Computed properties of TaNb3O8F4 (Pmm2)

TaNb3O8F4 was derived from TaO2F (Imma) by replacing 75% of the Ta by Nb in an ordered pattern.

How was it computed?
The geometry is from HSE06 (VASP, 520 eV cutoff) under symmetry constraints. Values from r2SCAN (VASP) and the machine-learned potential SevenNet-0 follow a separate relaxation.

Computing times, on virtual CPUs of a shared Intel Xeon server
Method | k-points | One run
HSE06 (VASP) | 3×3×2 | 8.6 min on 16 CPUs
r2SCAN (VASP) | 5×5×4 | 4.6 min on 8 CPUs
SevenNet-0 | n/a | under 1 s on 1 CPU
One run is the wall time to compute the 16-atom cell from scratch, at fixed geometry with those k-points, plus any analysis of its bands, orbitals and charges, which differs between methods. Semilocal runs correct the energies, forces and stresses of HSE06 (VASP) for a coarse k-mesh, and a single run's time leaves them out.

The HSE06 k-mesh is coarse, which can put its gap about 0.05 eV off.

Where are the atoms?
The crystal is orthorhombic (Pmm2). Its primitive cell in extended XYZ format, in Å:
16
Lattice="5.611 0 0 0 0 -5.6326 0 7.6203 0" pbc="T T T"
O 0 3.822 -0.017
O 2.806 0.006 -2.843
O 0 7.609 -0.017
O 2.806 3.804 -2.843
O 1.401 5.715 -4.227
O 4.202 1.905 -1.393
O 1.409 1.905 -1.393
O 4.21 5.715 -4.227
F 4.23 1.905 -4.224
F 1.41 5.715 -1.415
F 1.381 1.905 -4.224
F 4.201 5.715 -1.415
Nb 0 5.715 -5.465
Nb 2.806 1.905 -2.608
Nb 2.806 5.715 -2.991
Ta 0 1.905 -0.127

Ta has 2 F at 2.07 and 4 O at 1.89 to 1.92 Å; Nb has 2 F at 2.11 to 2.15 and 4 O at 1.85 to 1.92 Å.

What is known of its stability?
At 0 K, SevenNet-0 finds it unstable, with imaginary vibration at the zone centre (down to 129i cm⁻¹).

What does the calculation predict?
Property | Method and value
Band gap (eV) | HSE06 gives 3.48, r2SCAN gives 2.39
Formation energy (eV/atom) | HSE06 gives −3.036, r2SCAN gives −3.150, SevenNet-0 gives −2.803
Volume per atom (Å³) | HSE06 gives 15.05, r2SCAN gives 15.22, SevenNet-0 gives 15.86

In HSE06 the gap is direct in this ordered cell; the valence edge is mainly O p; the conduction edge is mainly Nb d.